Relaxed structures: Li2AuP

The amount of Mg in Li2AuP was varied, by putting it in place of one Au atom in cells of 32 and 16 atoms. In each cell the atoms and the lattice relaxed.

Mg substituting for Au in Li2AuP (P63/mmc), 12.5% Mg, relaxed in PBE:
32
Lattice="-0.0001 -0.0001 7.7639 8.6173 0.0007 -0.0001 -4.308 7.4629 -0.0001" pbc="T T T"
Li -0.216 2.566 0.526
Li 2.195 5.991 0.525
Li -1.977 6.368 0.525
Li 4.309 2.488 0.746
Au 0 0 1.509
Au 2.101 3.647 1.925
Au -2.2 3.821 1.924
P 0 4.976 1.884
Au 0.101 7.458 1.925
P 2.181 1.191 1.967
P 6.494 1.295 1.967
P 4.249 4.978 1.968
Li -0.091 2.388 3.209
Li 2.285 6.19 3.208
Li -2.194 6.348 3.209
Li 4.31 2.488 3.261
Li 0 4.975 4.433
Li 6.251 1.126 4.488
Li 2.159 1.488 4.487
Li 4.515 4.851 4.488
Au 3.97 0.013 5.843
P 0.251 2.5 5.76
Au 6.621 3.432 5.843
Au 2.335 4.018 5.843
P -2.268 5.995 5.759
P 2.02 6.43 5.76
P 4.309 2.488 5.858
Mg 0.001 0 6.319
Li 0 4.975 7.049
Li 6.06 1.062 7.256
Li 2.199 1.683 7.255
Li 4.666 4.717 7.256

Mg substituting for Au in Li2AuP (P63/mmc), 25% Mg, relaxed in PBE:
16
Lattice="4.2923 0 0 -2.1462 3.7173 0 0 0 15.817" pbc="T T T"
Li -0.012 2.482 0.773
P 2.134 1.243 1.77
Au 4.281 0.004 2.641
Li -0.012 2.482 3.44
Li 2.134 1.243 4.162
Mg 4.281 0.004 5.435
P -0.012 2.482 6.162
Li 2.134 1.243 7.287
Li -0.012 2.482 8.668
P 2.134 1.243 9.908
Au 4.281 0.004 9.967
Li -0.012 2.482 11.282
Li 2.134 1.243 12.507
Au 4.281 0.004 13.749
P -0.012 2.482 13.863
Li 2.134 1.243 15.134
